Crystal record: TaNb5C6 (P-62m)

TaNb5C6 was modelled from TaNb5N6 (P-62m; itself made from NbN by substitution) by replacing N by C.

How was it computed?
We optimised the atoms and lattice with plane-wave r2SCAN in VASP, keeping the symmetry. We then ran LDA (Quantum ESPRESSO) on the result. For comparison we relaxed it with PBEsol (VASP) and the machine-learned potential SevenNet-0.

Computing times, on virtual CPUs of a shared server
Method | k-points | One run
r2SCAN (VASP) | 8×8×6 | not given
PBEsol (VASP) | 8×8×6 | not given
LDA (Quantum ESPRESSO) | 8×8×6 | 3 min on 4 CPUs
rSCAN (VASP) | 8×8×6 | not given
SevenNet-0 | n/a | under 1 s on 1 CPU
One run is the wall time to compute the 12-atom cell from scratch, at fixed geometry with those k-points, plus any analysis of its bands, orbitals and charges, which differs between methods.

The density of states is a broadened average over interpolated bands, and can be 20% or more from the value at the Fermi level itself. The formation energy's elemental references include diamond-cubic C.

What does the calculation predict?
Property | r2SCAN | PBEsol | SevenNet-0 | LDA
Formation energy (eV/atom) | −0.600 | −0.549 | −0.453 | n/a
Volume per atom (Å³) | 11.20 | 10.97 | 11.38 | n/a
Bulk modulus (GPa) | n/a | n/a | 299 | n/a
Density of states within 0.4 eV of E_F (states/eV per atom) | 0.41 | 0.45 | n/a | 0.46

It has no band gap in r2SCAN, and the states at the Fermi level are mainly Nb d and C p.

What is known of its stability?
At 0 K, SevenNet-0 finds no imaginary vibration at the zone centre.

Where are the atoms?
The crystal is hexagonal (P-62m). Its primitive cell in fractional coordinates:
a, b, c = 5.385, 5.385, 5.352 Å; α, β, γ = 90°, 90°, 120°
C 0 0.6677 0.7497
C 0 0.6677 0.2503
C 0.6677 0 0.7497
C 0.6677 0 0.2503
C 0.3323 0.3323 0.7497
C 0.3323 0.3323 0.2503
Nb 0.3339 0 0
Nb 0 0.3339 0
Nb 0.6667 0.3333 0.5
Nb 0.6661 0.6661 0
Nb 0.3333 0.6667 0.5
Ta 0 0 0.5